Relaxed structures: CaLiScIn

In CaLiScIn, every Sc atom was replaced by Y, Zr or Lu. Each began in the structure of CaLiScIn, and the atoms and the lattice relaxed within its symmetry.

CaLiScIn (F-43m), relaxed in optB86b-vdW (VASP):
{"group": "F-43m", "cell": {"a": 7.29}, "sites": [["Ca", "4a", 0, 0, 0], ["In", "4d", 0.25, 0.25, 0.75], ["Li", "4c", 0.25, 0.25, 0.25], ["Sc", "4b", 0, 0, 0.5]]}

CaLiScIn (F-43m), relaxed in BEEF-vdW (VASP):
{"group": "F-43m", "cell": {"a": 7.39}, "sites": [["Ca", "4a", 0, 0, 0], ["In", "4d", 0.25, 0.25, 0.75], ["Li", "4c", 0.25, 0.25, 0.25], ["Sc", "4b", 0, 0, 0.5]]}

CaLiScIn (F-43m), relaxed in HSE12s+SOC (our DFT code):
{"group": "F-43m", "cell": {"a": 7.361}, "sites": [["Ca", "4a", 0, 0, 0], ["In", "4d", 0.25, 0.25, 0.75], ["Li", "4c", 0.25, 0.25, 0.25], ["Sc", "4b", 0, 0, 0.5]]}

CaLiScIn (F-43m), relaxed in optB88-vdW (CP2K):
{"group": "F-43m", "cell": {"a": 7.34}, "sites": [["Ca", "4a", 0, 0, 0], ["In", "4d", 0.25, 0.25, 0.75], ["Li", "4c", 0.25, 0.25, 0.25], ["Sc", "4b", 0, 0, 0.5]]}

CaLiYIn (F-43m), relaxed in PBEsol (our DFT code):
{"group": "F-43m", "cell": {"a": 7.475}, "sites": [["Ca", "4a", 0, 0, 0], ["In", "4d", 0.25, 0.25, 0.75], ["Li", "4c", 0.25, 0.25, 0.25], ["Y", "4b", 0, 0, 0.5]]}

CaLiYIn (F-43m), relaxed in BEEF-vdW (VASP):
{"group": "F-43m", "cell": {"a": 7.598}, "sites": [["Ca", "4a", 0, 0, 0], ["In", "4d", 0.25, 0.25, 0.75], ["Li", "4c", 0.25, 0.25, 0.25], ["Y", "4b", 0, 0, 0.5]]}

CaLiYIn (F-43m), relaxed in HSE06 (our DFT code):
{"group": "F-43m", "cell": {"a": 7.574}, "sites": [["Ca", "4a", 0, 0, 0], ["In", "4d", 0.25, 0.25, 0.75], ["Li", "4c", 0.25, 0.25, 0.25], ["Y", "4b", 0, 0, 0.5]]}

CaLiYIn (F-43m), relaxed in HSE12s+SOC (our DFT code):
{"group": "F-43m", "cell": {"a": 7.588}, "sites": [["Ca", "4a", 0, 0, 0], ["In", "4d", 0.25, 0.25, 0.75], ["Li", "4c", 0.25, 0.25, 0.25], ["Y", "4b", 0, 0, 0.5]]}

CaLiZrIn (F-43m), relaxed in PBEsol (our DFT code):
{"group": "F-43m", "cell": {"a": 7.185}, "sites": [["Ca", "4a", 0, 0, 0], ["In", "4d", 0.25, 0.25, 0.75], ["Li", "4c", 0.25, 0.25, 0.25], ["Zr", "4b", 0, 0, 0.5]]}

CaLiZrIn (F-43m), relaxed in BEEF-vdW (VASP):
{"group": "F-43m", "cell": {"a": 7.304}, "sites": [["Ca", "4a", 0, 0, 0], ["In", "4d", 0.25, 0.25, 0.75], ["Li", "4c", 0.25, 0.25, 0.25], ["Zr", "4b", 0, 0, 0.5]]}

CaLiZrIn (F-43m), relaxed in HSE06 (our DFT code):
{"group": "F-43m", "cell": {"a": 7.262}, "sites": [["Ca", "4a", 0, 0, 0], ["In", "4d", 0.25, 0.25, 0.75], ["Li", "4c", 0.25, 0.25, 0.25], ["Zr", "4b", 0, 0, 0.5]]}

CaLiZrIn (F-43m), relaxed in HSE12s+SOC (our DFT code):
{"group": "F-43m", "cell": {"a": 7.273}, "sites": [["Ca", "4a", 0, 0, 0], ["In", "4d", 0.25, 0.25, 0.75], ["Li", "4c", 0.25, 0.25, 0.25], ["Zr", "4b", 0, 0, 0.5]]}

CaLiZrIn (F-43m), relaxed in optB88-vdW (CP2K):
{"group": "F-43m", "cell": {"a": 7.277}, "sites": [["Ca", "4a", 0, 0, 0], ["In", "4d", 0.25, 0.25, 0.75], ["Li", "4c", 0.25, 0.25, 0.25], ["Zr", "4b", 0, 0, 0.5]]}

CaLiLuIn (F-43m), relaxed in PBEsol (our DFT code):
{"group": "F-43m", "cell": {"a": 7.386}, "sites": [["Ca", "4a", 0, 0, 0], ["In", "4d", 0.25, 0.25, 0.75], ["Li", "4c", 0.25, 0.25, 0.25], ["Lu", "4b", 0, 0, 0.5]]}

CaLiLuIn (F-43m), relaxed in optB86b-vdW (VASP):
{"group": "F-43m", "cell": {"a": 7.413}, "sites": [["Ca", "4a", 0, 0, 0], ["In", "4d", 0.25, 0.25, 0.75], ["Li", "4c", 0.25, 0.25, 0.25], ["Lu", "4b", 0, 0, 0.5]]}

CaLiLuIn (F-43m), relaxed in BEEF-vdW (VASP):
{"group": "F-43m", "cell": {"a": 7.527}, "sites": [["Ca", "4a", 0, 0, 0], ["In", "4d", 0.25, 0.25, 0.75], ["Li", "4c", 0.25, 0.25, 0.25], ["Lu", "4b", 0, 0, 0.5]]}

CaLiLuIn (F-43m), relaxed in HSE06 (our DFT code):
{"group": "F-43m", "cell": {"a": 7.501}, "sites": [["Ca", "4a", 0, 0, 0], ["In", "4d", 0.25, 0.25, 0.75], ["Li", "4c", 0.25, 0.25, 0.25], ["Lu", "4b", 0, 0, 0.5]]}

CaLiLuIn (F-43m), relaxed in HSE12s+SOC (our DFT code):
{"group": "F-43m", "cell": {"a": 7.517}, "sites": [["Ca", "4a", 0, 0, 0], ["In", "4d", 0.25, 0.25, 0.75], ["Li", "4c", 0.25, 0.25, 0.25], ["Lu", "4b", 0, 0, 0.5]]}

CaLiYIn (F-43m), held on the lattice of CaLiScIn, relaxed in r2SCAN (our DFT code):
{"group": "F-43m", "cell": {"a": 7.343}, "sites": [["Ca", "4a", 0, 0, 0], ["In", "4d", 0.25, 0.25, 0.75], ["Li", "4c", 0.25, 0.25, 0.25], ["Y", "4b", 0, 0, 0.5]]}

CaLiYIn (F-43m), held on the lattice of CaLiScIn, relaxed in PBEsol (our DFT code):
{"group": "F-43m", "cell": {"a": 7.263}, "sites": [["Ca", "4a", 0, 0, 0], ["In", "4d", 0.25, 0.25, 0.75], ["Li", "4c", 0.25, 0.25, 0.25], ["Y", "4b", 0, 0, 0.5]]}

CaLiYIn (F-43m), held on the lattice of CaLiScIn, relaxed in BEEF-vdW (VASP):
{"group": "F-43m", "cell": {"a": 7.39}, "sites": [["Ca", "4a", 0, 0, 0], ["In", "4d", 0.25, 0.25, 0.75], ["Li", "4c", 0.25, 0.25, 0.25], ["Y", "4b", 0, 0, 0.5]]}

CaLiYIn (F-43m), held on the lattice of CaLiScIn, relaxed in HSE06 (our DFT code):
{"group": "F-43m", "cell": {"a": 7.348}, "sites": [["Ca", "4a", 0, 0, 0], ["In", "4d", 0.25, 0.25, 0.75], ["Li", "4c", 0.25, 0.25, 0.25], ["Y", "4b", 0, 0, 0.5]]}

CaLiYIn (F-43m), held on the lattice of CaLiScIn, relaxed in HSE12s+SOC (our DFT code):
{"group": "F-43m", "cell": {"a": 7.361}, "sites": [["Ca", "4a", 0, 0, 0], ["In", "4d", 0.25, 0.25, 0.75], ["Li", "4c", 0.25, 0.25, 0.25], ["Y", "4b", 0, 0, 0.5]]}
